Orthorhombic Mg3Cd5Te8 from first principles

The starting structure is that of CdTe (F-43m), with 3/8 of the Cd replaced by Mg in one ordered arrangement.

Method
The geometry is from PBE (VASP, 450 eV cutoff) under symmetry constraints. Single-point runs followed with the hybrid HSE06@PBE (GPAW). Values from the machine-learned potential PET-MAD-S 1.6+D3(BJ) follow a separate relaxation.

Computing times, on virtual CPUs of a shared server
Method | k-points | One run
PBE (VASP) | 6×3×3 | not given
GLLB-SC (GPAW) | 6×3×3 | 5.3 min on 4 CPUs
HSE06@PBE (GPAW) | 3×2×2 | 5.6 min on 6 CPUs
PET-MAD-S 1.6+D3(BJ) | n/a | under 1 s on 1 CPU
One run is the wall time to compute the 16-atom cell from scratch, at fixed geometry with those k-points, plus any analysis of its bands, orbitals and charges, which differs between methods.

Spin-orbit coupling is left out of the properties listed below, though the crystal holds Te.

Properties
Property | PBE | HSE06@PBE | PET-MAD-S 1.6+D3(BJ)
Band gap (eV) | 1.15 | 1.86 | n/a
Formation energy (eV/atom) | −0.613 | n/a | −0.743
Volume per atom (Å³) | 35.56 | n/a | 33.93
Bulk modulus (GPa) | n/a | n/a | 39

In PBE the gap is direct; the valence edge is mainly Te p; the conduction edge is mainly Cd s and Te s. Local-orbital optB88-vdW in the program CP2K has no result, as it failed a test of convergence.

Stability
At 0 K, PET-MAD-S 1.6+D3(BJ) finds no imaginary vibration in a supercell of 32 atoms.

Structure
data_Mg3Cd5Te8
_symmetry_space_group_name_H-M 'Amm2'
_symmetry_Int_Tables_number 38
_cell_length_a 4.658
_cell_length_b 9.312
_cell_length_c 26.23
_cell_angle_alpha 90
_cell_angle_beta 90
_cell_angle_gamma 90
loop_
_atom_site_label
_atom_site_fract_x
_atom_site_fract_y
_atom_site_fract_z
Mg1 0.5 0 0.3745
Mg2 0.5 0 0.8755
Mg3 0.5 0 0.6254
Cd1 0 0.2519 0.2507
Cd2 0 0.249 0.4993
Cd3 0.5 0 0.1247
Te1 0 0 0.9361
Te2 0.5 0.2536 0.0629
Te3 0 0 0.686
Te4 0.5 0.2511 0.3145
Te5 0 0 0.435
Te6 0 0 0.1881